Relaxed structures: VCoSi

In VCoSi, every Co atom was replaced by Ru, Ir or Pt. Each began in the structure of VCoSi, and the atoms and the lattice relaxed within its symmetry.

VCoSi (F-43m), relaxed in WC (Quantum ESPRESSO):
{"group": "F-43m", "cell": {"a": 5.368}, "sites": [["Co", "4a", 0, 0, 0], ["Si", "4c", 0.25, 0.25, 0.25], ["V", "4d", 0.25, 0.25, 0.75]]}

VCoSi (F-43m), relaxed in rSCAN (VASP):
{"group": "F-43m", "cell": {"a": 5.377}, "sites": [["Co", "4a", 0, 0, 0], ["Si", "4c", 0.25, 0.25, 0.25], ["V", "4d", 0.25, 0.25, 0.75]]}

VCoSi (F-43m), relaxed in LDA (SIESTA):
{"group": "F-43m", "cell": {"a": 5.332}, "sites": [["Co", "4a", 0, 0, 0], ["Si", "4c", 0.25, 0.25, 0.25], ["V", "4d", 0.25, 0.25, 0.75]]}

VRuSi (F-43m), relaxed in r2SCAN (VASP):
{"group": "F-43m", "cell": {"a": 5.689}, "sites": [["Ru", "4a", 0, 0, 0], ["Si", "4c", 0.25, 0.25, 0.25], ["V", "4d", 0.25, 0.25, 0.75]]}

VRuSi (F-43m), relaxed in WC (Quantum ESPRESSO):
{"group": "F-43m", "cell": {"a": 5.667}, "sites": [["Ru", "4a", 0, 0, 0], ["Si", "4c", 0.25, 0.25, 0.25], ["V", "4d", 0.25, 0.25, 0.75]]}

VRuSi (F-43m), relaxed in rSCAN (VASP):
{"group": "F-43m", "cell": {"a": 5.684}, "sites": [["Ru", "4a", 0, 0, 0], ["Si", "4c", 0.25, 0.25, 0.25], ["V", "4d", 0.25, 0.25, 0.75]]}

VRuSi (F-43m), relaxed in LDA (SIESTA):
{"group": "F-43m", "cell": {"a": 5.634}, "sites": [["Ru", "4a", 0, 0, 0], ["Si", "4c", 0.25, 0.25, 0.25], ["V", "4d", 0.25, 0.25, 0.75]]}

VIrSi (F-43m), relaxed in WC (Quantum ESPRESSO):
{"group": "F-43m", "cell": {"a": 5.702}, "sites": [["Ir", "4a", 0, 0, 0], ["Si", "4c", 0.25, 0.25, 0.25], ["V", "4d", 0.25, 0.25, 0.75]]}

VIrSi (F-43m), relaxed in LDA (SIESTA):
{"group": "F-43m", "cell": {"a": 5.666}, "sites": [["Ir", "4a", 0, 0, 0], ["Si", "4c", 0.25, 0.25, 0.25], ["V", "4d", 0.25, 0.25, 0.75]]}

VPtSi (F-43m), spin-polarized, relaxed in r2SCAN (VASP):
{"group": "F-43m", "cell": {"a": 5.794}, "sites": [["Pt", "4a", 0, 0, 0], ["Si", "4c", 0.25, 0.25, 0.25], ["V", "4d", 0.25, 0.25, 0.75]]}

VPtSi (F-43m), spin-polarized, relaxed in WC (Quantum ESPRESSO):
{"group": "F-43m", "cell": {"a": 5.768}, "sites": [["Pt", "4a", 0, 0, 0], ["Si", "4c", 0.25, 0.25, 0.25], ["V", "4d", 0.25, 0.25, 0.75]]}

VPtSi (F-43m), spin-polarized, relaxed in rSCAN (VASP):
{"group": "F-43m", "cell": {"a": 5.792}, "sites": [["Pt", "4a", 0, 0, 0], ["Si", "4c", 0.25, 0.25, 0.25], ["V", "4d", 0.25, 0.25, 0.75]]}

VPtSi (F-43m), spin-polarized, relaxed in LDA (SIESTA):
{"group": "F-43m", "cell": {"a": 5.73}, "sites": [["Pt", "4a", 0, 0, 0], ["Si", "4c", 0.25, 0.25, 0.25], ["V", "4d", 0.25, 0.25, 0.75]]}

VPtSi (F-43m), held on the lattice of VCoSi, spin-polarized, relaxed in r2SCAN (VASP):
{"group": "F-43m", "cell": {"a": 5.381}, "sites": [["Pt", "4a", 0, 0, 0], ["Si", "4c", 0.25, 0.25, 0.25], ["V", "4d", 0.25, 0.25, 0.75]]}

VPtSi (F-43m), held on the lattice of VCoSi, spin-polarized, relaxed in WC (Quantum ESPRESSO):
{"group": "F-43m", "cell": {"a": 5.368}, "sites": [["Pt", "4a", 0, 0, 0], ["Si", "4c", 0.25, 0.25, 0.25], ["V", "4d", 0.25, 0.25, 0.75]]}

VPtSi (F-43m), held on the lattice of VCoSi, spin-polarized, relaxed in rSCAN (VASP):
{"group": "F-43m", "cell": {"a": 5.377}, "sites": [["Pt", "4a", 0, 0, 0], ["Si", "4c", 0.25, 0.25, 0.25], ["V", "4d", 0.25, 0.25, 0.75]]}

VPtSi (F-43m), held on the lattice of VCoSi, spin-polarized, relaxed in LDA (SIESTA):
{"group": "F-43m", "cell": {"a": 5.333}, "sites": [["Pt", "4a", 0, 0, 0], ["Si", "4c", 0.25, 0.25, 0.25], ["V", "4d", 0.25, 0.25, 0.75]]}
